Relaxed structures: Ga4TeSe3

Hydrostatic pressure was applied to Ga4TeSe3. The atoms and the lattice relaxed at each pressure.

Ga4TeSe3 (P3m1), at 1 GPa, relaxed in PBE+D3(BJ) (GPAW):
{"group": "P3m1", "cell": {"a": 3.834, "c": 31.573}, "sites": [["Ga", "1a", 0, 0, 0.7069], ["Ga", "1a", 0, 0, 0.7842], ["Ga", "1b", "1/3", "2/3", 0.0403], ["Ga", "1b", "1/3", "2/3", 0.4638], ["Ga", "1b", "1/3", "2/3", 0.5411], ["Ga", "1b", "1/3", "2/3", 0.9633], ["Ga", "1c", "2/3", "1/3", 0.2189], ["Ga", "1c", "2/3", "1/3", 0.296], ["Se", "1a", 0, 0, 0.0769], ["Se", "1b", "1/3", "2/3", 0.3325], ["Se", "1b", "1/3", "2/3", 0.6706], ["Se", "1b", "1/3", "2/3", 0.8208], ["Se", "1c", "2/3", "1/3", 0.4275], ["Se", "1c", "2/3", "1/3", 0.5776], ["Te", "1a", 0, 0, 0.9194], ["Te", "1b", "1/3", "2/3", 0.1751]]}

Ga4TeSe3 (P3m1), at 2 GPa, relaxed in PBE+D3(BJ) (GPAW):
{"group": "P3m1", "cell": {"a": 3.811, "c": 31.166}, "sites": [["Ga", "1a", 0, 0, 0.7064], ["Ga", "1a", 0, 0, 0.7844], ["Ga", "1b", "1/3", "2/3", 0.0407], ["Ga", "1b", "1/3", "2/3", 0.4635], ["Ga", "1b", "1/3", "2/3", 0.5415], ["Ga", "1b", "1/3", "2/3", 0.963], ["Ga", "1c", "2/3", "1/3", 0.2187], ["Ga", "1c", "2/3", "1/3", 0.2964], ["Se", "1a", 0, 0, 0.0779], ["Se", "1b", "1/3", "2/3", 0.3335], ["Se", "1b", "1/3", "2/3", 0.6696], ["Se", "1b", "1/3", "2/3", 0.8217], ["Se", "1c", "2/3", "1/3", 0.4266], ["Se", "1c", "2/3", "1/3", 0.5786], ["Te", "1a", 0, 0, 0.9184], ["Te", "1b", "1/3", "2/3", 0.1742]]}

Ga4TeSe3 (P3m1), at 3 GPa, relaxed in PBE+D3(BJ) (GPAW):
{"group": "P3m1", "cell": {"a": 3.79, "c": 30.854}, "sites": [["Ga", "1a", 0, 0, 0.7061], ["Ga", "1a", 0, 0, 0.7845], ["Ga", "1b", "1/3", "2/3", 0.0409], ["Ga", "1b", "1/3", "2/3", 0.4633], ["Ga", "1b", "1/3", "2/3", 0.5418], ["Ga", "1b", "1/3", "2/3", 0.9628], ["Ga", "1c", "2/3", "1/3", 0.2185], ["Ga", "1c", "2/3", "1/3", 0.2966], ["Se", "1a", 0, 0, 0.0787], ["Se", "1b", "1/3", "2/3", 0.3342], ["Se", "1b", "1/3", "2/3", 0.6688], ["Se", "1b", "1/3", "2/3", 0.8223], ["Se", "1c", "2/3", "1/3", 0.4259], ["Se", "1c", "2/3", "1/3", 0.5794], ["Te", "1a", 0, 0, 0.9176], ["Te", "1b", "1/3", "2/3", 0.1735]]}

Ga4TeSe3 (P3m1), at 4 GPa, relaxed in PBE+D3(BJ) (GPAW):
{"group": "P3m1", "cell": {"a": 3.77, "c": 30.604}, "sites": [["Ga", "1a", 0, 0, 0.7059], ["Ga", "1a", 0, 0, 0.7846], ["Ga", "1b", "1/3", "2/3", 0.0411], ["Ga", "1b", "1/3", "2/3", 0.4632], ["Ga", "1b", "1/3", "2/3", 0.542], ["Ga", "1b", "1/3", "2/3", 0.9627], ["Ga", "1c", "2/3", "1/3", 0.2184], ["Ga", "1c", "2/3", "1/3", 0.2968], ["Se", "1a", 0, 0, 0.0793], ["Se", "1b", "1/3", "2/3", 0.3349], ["Se", "1b", "1/3", "2/3", 0.6682], ["Se", "1b", "1/3", "2/3", 0.8228], ["Se", "1c", "2/3", "1/3", 0.4254], ["Se", "1c", "2/3", "1/3", 0.58], ["Te", "1a", 0, 0, 0.917], ["Te", "1b", "1/3", "2/3", 0.1729]]}
